Relaxed structures: Mg2SiTe4

In Mg2SiTe4, every Si atom was replaced by Ge or Sn. Each began in the structure of Mg2SiTe4, and the atoms and the lattice relaxed within its symmetry.

Mg2SiTe4 (I-42m), relaxed in HSE06 (VASP):
{"group": "I-42m", "cell": {"a": 6.623, "c": 11.041}, "sites": [["Mg", "4d", 0, 0.5, 0.25], ["Si", "2a", 0, 0, 0], ["Te", "8i", 0.234, 0.234, 0.889]]}

Mg2SiTe4 (I-42m), relaxed in PBEsol (GPAW):
{"group": "I-42m", "cell": {"a": 6.6, "c": 10.75}, "sites": [["Mg", "4d", 0, 0.5, 0.25], ["Si", "2a", 0, 0, 0], ["Te", "8i", 0.2398, 0.2398, 0.8929]]}

Mg2SiTe4 (I-42m), relaxed in optPBE-vdW (VASP):
{"group": "I-42m", "cell": {"a": 6.624, "c": 11.225}, "sites": [["Mg", "4d", 0, 0.5, 0.25], ["Si", "2a", 0, 0, 0], ["Te", "8i", 0.2396, 0.2396, 0.8904]]}

Mg2SiTe4 (I-42m), relaxed in rVV10 (VASP):
{"group": "I-42m", "cell": {"a": 6.593, "c": 11.218}, "sites": [["Mg", "4d", 0, 0.5, 0.25], ["Si", "2a", 0, 0, 0], ["Te", "8i", 0.2426, 0.2426, 0.8917]]}

Mg2SiTe4 (I-42m), relaxed in revTPSS (VASP):
{"group": "I-42m", "cell": {"a": 6.73, "c": 10.626}, "sites": [["Mg", "4d", 0, 0.5, 0.25], ["Si", "2a", 0, 0, 0], ["Te", "8i", 0.2354, 0.2354, 0.8913]]}

Mg2SiTe4 (I-42m), relaxed in WC (SIESTA):
{"group": "I-42m", "cell": {"a": 6.595, "c": 10.638}, "sites": [["Mg", "4d", 0, 0.5, 0.25], ["Si", "2a", 0, 0, 0], ["Te", "8i", 0.2453, 0.2453, 0.8971]]}

Mg2GeTe4 (I-42m), relaxed in PBEsol (GPAW):
{"group": "I-42m", "cell": {"a": 6.563, "c": 11.046}, "sites": [["Ge", "2a", 0, 0, 0], ["Mg", "4d", 0, 0.5, 0.25], ["Te", "8i", 0.2471, 0.2471, 0.8906]]}

Mg2GeTe4 (I-42m), relaxed in r2SCAN (VASP):
{"group": "I-42m", "cell": {"a": 6.614, "c": 11.277}, "sites": [["Ge", "2a", 0, 0, 0], ["Mg", "4d", 0, 0.5, 0.25], ["Te", "8i", 0.2418, 0.2418, 0.8866]]}

Mg2GeTe4 (I-42m), relaxed in rVV10 (VASP):
{"group": "I-42m", "cell": {"a": 6.548, "c": 11.565}, "sites": [["Ge", "2a", 0, 0, 0], ["Mg", "4d", 0, 0.5, 0.25], ["Te", "8i", 0.248, 0.248, 0.3891]]}

Mg2GeTe4 (I-42m), relaxed in revTPSS (VASP):
{"group": "I-42m", "cell": {"a": 6.692, "c": 10.86}, "sites": [["Ge", "2a", 0, 0, 0], ["Mg", "4d", 0, 0.5, 0.25], ["Te", "8i", 0.2431, 0.2431, 0.8894]]}

Mg2GeTe4 (I-42m), relaxed in WC (SIESTA):
{"group": "I-42m", "cell": {"a": 6.535, "c": 11.03}, "sites": [["Ge", "2a", 0, 0, 0], ["Mg", "4d", 0, 0.5, 0.25], ["Te", "8i", 0.2455, 0.2455, 0.3945]]}

Mg2SnTe4 (I-42m), relaxed in PBEsol (GPAW):
{"group": "I-42m", "cell": {"a": 6.349, "c": 12.116}, "sites": [["Mg", "4d", 0, 0.5, 0.25], ["Sn", "2a", 0, 0, 0], ["Te", "8i", 0.2327, 0.2327, 0.386]]}

Mg2SnTe4 (I-42m), relaxed in r2SCAN (VASP):
{"group": "I-42m", "cell": {"a": 6.507, "c": 12.085}, "sites": [["Mg", "4d", 0, 0.5, 0.25], ["Sn", "2a", 0, 0, 0], ["Te", "8i", 0.2414, 0.2414, 0.3821]]}

Mg2SnTe4 (I-42m), relaxed in optPBE-vdW (VASP):
{"group": "I-42m", "cell": {"a": 6.492, "c": 12.318}, "sites": [["Mg", "4d", 0, 0.5, 0.25], ["Sn", "2a", 0, 0, 0], ["Te", "8i", 0.2356, 0.2356, 0.3829]]}

Mg2SnTe4 (I-42m), relaxed in rVV10 (VASP):
{"group": "I-42m", "cell": {"a": 6.403, "c": 12.441}, "sites": [["Mg", "4d", 0, 0.5, 0.25], ["Sn", "2a", 0, 0, 0], ["Te", "8i", 0.2295, 0.2295, 0.3842]]}

Mg2SnTe4 (I-42m), relaxed in revTPSS (VASP):
{"group": "I-42m", "cell": {"a": 6.49, "c": 12.048}, "sites": [["Mg", "4d", 0, 0.5, 0.25], ["Sn", "2a", 0, 0, 0], ["Te", "8i", 0.2382, 0.2382, 0.384]]}

Mg2SnTe4 (I-42m), relaxed in WC (SIESTA):
{"group": "I-42m", "cell": {"a": 6.247, "c": 12.317}, "sites": [["Mg", "4d", 0, 0.5, 0.25], ["Sn", "2a", 0, 0, 0], ["Te", "8i", 0.2228, 0.2228, 0.3881]]}

Mg2GeTe4 (I-42m), held on the lattice of Mg2SiTe4, relaxed in HSE06 (VASP):
{"group": "I-42m", "cell": {"a": 6.623, "c": 11.04}, "sites": [["Ge", "2a", 0, 0, 0], ["Mg", "4d", 0, 0.5, 0.25], ["Te", "8i", 0.2417, 0.2417, 0.8875]]}

Mg2GeTe4 (I-42m), held on the lattice of Mg2SiTe4, relaxed in PBEsol (GPAW):
{"group": "I-42m", "cell": {"a": 6.6, "c": 10.75}, "sites": [["Ge", "2a", 0, 0, 0], ["Mg", "4d", 0, 0.5, 0.25], ["Te", "8i", 0.2476, 0.2476, 0.8916]]}

Mg2GeTe4 (I-42m), held on the lattice of Mg2SiTe4, relaxed in r2SCAN (VASP):
{"group": "I-42m", "cell": {"a": 6.633, "c": 11.031}, "sites": [["Ge", "2a", 0, 0, 0], ["Mg", "4d", 0, 0.5, 0.25], ["Te", "8i", 0.2425, 0.2425, 0.8872]]}

Mg2GeTe4 (I-42m), held on the lattice of Mg2SiTe4, relaxed in rVV10 (VASP):
{"group": "I-42m", "cell": {"a": 6.593, "c": 11.22}, "sites": [["Ge", "2a", 0, 0, 0], ["Mg", "4d", 0, 0.5, 0.25], ["Te", "8i", 0.2479, 0.2479, 0.3899]]}

Mg2GeTe4 (I-42m), held on the lattice of Mg2SiTe4, relaxed in revTPSS (VASP):
{"group": "I-42m", "cell": {"a": 6.732, "c": 10.62}, "sites": [["Ge", "2a", 0, 0, 0], ["Mg", "4d", 0, 0.5, 0.25], ["Te", "8i", 0.2431, 0.2431, 0.89]]}

Mg2GeTe4 (I-42m), held on the lattice of Mg2SiTe4, relaxed in WC (SIESTA):
{"group": "I-42m", "cell": {"a": 6.589, "c": 10.664}, "sites": [["Ge", "2a", 0, 0, 0], ["Mg", "4d", 0, 0.5, 0.25], ["Te", "8i", 0.2454, 0.2454, 0.3958]]}
